Relaxed structures: Fe2P2O7

The outermost plane of Fe on both faces of a (010) film of Fe2P2O7 was replaced by Cr, Co or Sn. The film has 33 atoms in its cell. They relaxed, at the in-plane lattice that an earlier step gave it.

A (010) film of Fe2P2O7, about 12 Å thick, spin-polarized, relaxed in PBEsol:
33
Lattice="4.7182 -0.0002 0 -1.2164 6.382 0 0 0 23.5433" pbc="T T F"
O 2.566 5.212 6.414
O 1.043 1.615 6.506
Fe 2.41 0.221 6.767
O 4.034 3.334 7.088
P 3.409 4.717 7.584
P 0.144 2.065 7.656
O 3.709 1.077 7.935
O -0.06 5.58 7.879
O 0.876 2.354 8.939
O 2.601 4.609 8.894
Fe 1.352 6.268 9.148
O 3.089 1.43 10.502
Fe 1.753 3.273 10.45
O 0.442 4.95 10.534
P 3.955 1.377 11.763
O 0.411 2.37 11.79
O 3.091 4.01 11.753
P -0.452 5.002 11.78
O -1.216 6.381 11.772
O 3.06 1.43 13.01
O 0.414 4.95 13.042
Fe 1.749 3.107 13.093
Fe 2.151 0.112 14.395
O 0.901 1.771 14.65
O 2.627 4.026 14.604
O -0.206 5.303 15.608
O 3.563 0.799 15.665
P 3.359 4.315 15.888
P 0.093 1.663 15.959
O -0.532 3.046 16.455
Fe 1.092 6.159 16.776
O 2.459 4.764 17.038
O 0.936 1.168 17.129

A (010) film of Fe2P2O7, about 12 Å thick, spin-polarized, relaxed in r2SCAN:
33
Lattice="4.7182 -0.0002 0 -1.2164 6.382 0 0 0 23.5433" pbc="T T F"
O 0.917 1.743 6.371
O 2.592 5.42 6.361
Fe 2.359 0.393 6.502
O -0.631 3.569 7.023
P 0.051 2.203 7.535
P 3.433 4.928 7.529
O 3.552 1.316 7.804
O -0.058 5.814 7.831
O 0.833 2.403 8.81
O 2.609 4.767 8.804
Fe 2.512 0.045 9.249
Fe 1.791 3.356 10.202
O 3.185 1.474 10.507
O 0.401 4.968 10.53
O 3.024 4.005 11.704
P 4.015 1.403 11.789
O 0.478 2.374 11.84
P -0.513 4.977 11.754
O -1.216 6.381 11.772
O 3.101 1.412 13.013
O 0.318 4.905 13.036
Fe 1.711 3.024 13.342
Fe 0.991 6.335 14.294
O 0.894 1.612 14.739
O 2.67 3.977 14.733
O 3.56 0.566 15.713
O -0.05 5.064 15.739
P 0.07 1.452 16.015
P 3.451 4.177 16.008
O 4.133 2.81 16.52
Fe 1.144 5.987 17.041
O 0.91 0.96 17.183
O 2.585 4.636 17.172

A (010) film of Fe2P2O7, about 12 Å thick, with Cr for the outermost Fe, spin-polarized, relaxed in PBEsol:
33
Lattice="4.7182 -0.0002 0 -1.2164 6.382 0 0 0 23.7183" pbc="T T F"
O 2.725 5.315 6.442
O 1.091 1.662 6.52
Cr 2.517 0.309 6.606
O -0.582 3.409 7.073
P 3.574 4.804 7.599
P 0.176 2.104 7.66
O 3.711 1.139 7.912
O 0.122 5.65 7.896
O 2.765 4.645 8.908
O 0.887 2.405 8.954
Fe 1.512 6.161 9.399
Fe 1.754 3.405 10.379
O 3.153 1.432 10.547
O 0.404 4.926 10.653
P 4.001 1.407 11.82
O 0.468 2.387 11.868
O 3.035 3.992 11.85
P -0.499 4.973 11.899
O -1.216 6.381 11.859
O 3.098 1.453 13.065
O 0.349 4.947 13.171
Fe 1.749 2.975 13.34
Fe 1.991 0.219 14.319
O 0.738 1.735 14.81
O 2.615 3.975 14.764
O 3.381 0.729 15.822
O -0.208 5.241 15.806
P -0.072 1.575 16.119
P 3.327 4.276 16.059
O 4.085 2.971 16.645
Cr 0.986 6.071 17.112
O 2.411 4.718 17.199
O 0.777 1.065 17.276

A (010) film of Fe2P2O7, about 12 Å thick, with Cr for the outermost Fe, spin-polarized, relaxed in r2SCAN:
33
Lattice="4.7182 -0.0002 0 -1.2164 6.382 0 0 0 23.7183" pbc="T T F"
O 0.932 1.784 6.442
O 2.666 5.431 6.439
Cr 2.42 0.446 6.453
O -0.604 3.58 7.146
P 0.067 2.202 7.616
P 3.487 4.959 7.623
O 3.558 1.307 7.847
O 0.001 5.835 7.915
O 0.837 2.367 8.907
O 2.639 4.799 8.894
Fe 2.562 0.032 9.374
Fe 1.791 3.361 10.268
O 3.193 1.48 10.59
O 0.406 4.962 10.628
O 3.019 4.003 11.787
P -0.519 4.972 11.841
P 4.021 1.408 11.877
O 0.483 2.377 11.931
O -1.216 6.381 11.859
O 3.096 1.418 13.09
O 0.31 4.9 13.128
Fe 1.711 3.019 13.451
Fe 0.94 6.348 14.344
O 0.864 1.581 14.824
O 2.665 4.013 14.812
O 3.501 0.545 15.804
O -0.056 5.072 15.871
P 0.015 1.421 16.095
P 3.435 4.178 16.103
O 4.107 2.8 16.572
O 0.837 0.949 17.279
O 2.571 4.595 17.277
Cr 1.082 5.933 17.266

A (010) film of Fe2P2O7, about 12 Å thick, with Co for the outermost Fe, spin-polarized, relaxed in PBEsol:
33
Lattice="4.7182 -0.0002 0 -1.2164 6.382 0 0 0 23.7183" pbc="T T F"
O 2.591 5.231 6.511
O 1.004 1.598 6.573
Co 2.393 0.226 6.828
O 4.036 3.339 7.194
P 0.124 2.044 7.726
P 3.434 4.736 7.666
O 3.672 1.073 8.025
O -0.024 5.586 7.982
O 0.869 2.316 9.017
O 2.626 4.624 8.989
Fe 1.374 6.269 9.238
Fe 1.742 3.306 10.456
O 3.099 1.436 10.59
O 0.436 4.945 10.626
P 3.971 1.389 11.848
O 3.068 4.001 11.836
O 0.435 2.378 11.882
P -0.469 4.991 11.871
O -1.216 6.381 11.859
O 3.066 1.435 13.092
O 0.403 4.943 13.128
Fe 1.761 3.074 13.263
Fe 2.128 0.11 14.48
O 0.876 1.756 14.73
O 2.633 4.064 14.701
O 3.526 0.794 15.737
O -0.17 5.307 15.694
P 3.379 4.336 15.992
P 0.069 1.643 16.052
O -0.534 3.041 16.524
Co 1.109 6.154 16.891
O 2.498 4.782 17.145
O 0.912 1.149 17.207

A (010) film of Fe2P2O7, about 12 Å thick, with Co for the outermost Fe, spin-polarized, relaxed in r2SCAN:
33
Lattice="4.7182 -0.0002 0 -1.2164 6.382 0 0 0 23.7183" pbc="T T F"
O 0.886 1.729 6.444
O 2.636 5.449 6.452
Co 2.357 0.415 6.574
O -0.631 3.564 7.135
P 0.041 2.184 7.62
P 3.471 4.95 7.612
O 3.529 1.305 7.902
O -0.001 5.814 7.923
O 0.831 2.379 8.897
O 2.642 4.79 8.899
Fe 2.584 0.032 9.351
Fe 1.79 3.358 10.264
O 3.18 1.478 10.603
O 0.408 4.965 10.618
O 3.023 4.004 11.782
P -0.514 4.974 11.834
P 4.016 1.406 11.885
O 0.479 2.376 11.936
O -1.216 6.381 11.859
O 3.094 1.415 13.1
O 0.322 4.902 13.115
Fe 1.712 3.022 13.454
Fe 0.919 6.348 14.367
O 0.86 1.59 14.82
O 2.672 4.001 14.821
O 3.503 0.565 15.795
O -0.027 5.074 15.816
P 0.031 1.43 16.106
P 3.461 4.195 16.098
O 4.133 2.816 16.583
Co 1.145 5.965 17.144
O 0.866 0.931 17.266
O 2.617 4.651 17.274

A (010) film of Fe2P2O7, about 12 Å thick, with Sn for the outermost Fe, spin-polarized, relaxed in PBEsol:
33
Lattice="4.7182 -0.0002 0 -1.2164 6.382 0 0 0 23.7183" pbc="T T F"
Sn 2.393 0.089 6.093
O 2.737 4.795 6.528
O 0.87 1.761 6.552
O 3.563 0.902 7.812
P 0.097 1.845 7.849
P 3.49 4.697 7.835
O 0.028 5.637 7.824
O -0.575 3.268 8.017
O 0.959 1.697 9.119
O 2.604 4.844 9.093
Fe 2.441 0.031 9.353
Fe 1.735 3.209 10.51
O 3.128 1.495 10.611
O 0.396 4.904 10.593
O 3.052 3.999 11.833
P -0.491 4.978 11.842
P 3.993 1.401 11.876
O 0.451 2.38 11.886
O -1.216 6.381 11.859
O 3.107 1.475 13.125
O 0.374 4.885 13.107
Fe 1.767 3.171 13.209
Fe 1.062 6.348 14.365
O 0.898 1.535 14.626
O 2.543 4.683 14.599
O 4.077 3.111 15.701
O 3.474 0.743 15.894
P 0.013 1.683 15.883
P 3.405 4.534 15.869
O -0.061 5.477 15.906
O 0.766 1.585 17.19
O 2.632 4.619 17.167
Sn 1.11 6.291 17.625

A (010) film of Fe2P2O7, about 12 Å thick, with Sn for the outermost Fe, spin-polarized, relaxed in r2SCAN:
33
Lattice="4.7182 -0.0002 0 -1.2164 6.382 0 0 0 23.7183" pbc="T T F"
Sn 2.43 0.181 6.045
O 0.908 1.807 6.514
O 2.796 4.95 6.493
O 3.585 1.013 7.772
P 0.111 1.938 7.781
P 3.546 4.795 7.785
O 0.077 5.729 7.82
O -0.521 3.371 7.853
O 2.656 4.874 9.032
O 0.958 1.833 9.058
Fe 2.494 0.075 9.383
Fe 1.702 3.274 10.297
O 3.196 1.508 10.607
O 0.372 4.913 10.61
O 2.993 3.999 11.804
P -0.54 4.958 11.838
P 4.042 1.422 11.88
O 0.51 2.381 11.914
O -1.216 6.381 11.859
O 3.13 1.467 13.108
O 0.307 4.872 13.111
Fe 1.8 3.106 13.421
Fe 1.008 6.305 14.335
O 0.846 1.506 14.687
O 2.544 4.547 14.661
O 3.425 0.651 15.898
P -0.044 1.585 15.933
O 4.023 3.008 15.866
P 3.391 4.442 15.937
O -0.082 5.366 15.946
O 0.707 1.429 17.226
O 2.594 4.573 17.205
Sn 1.072 6.198 17.673
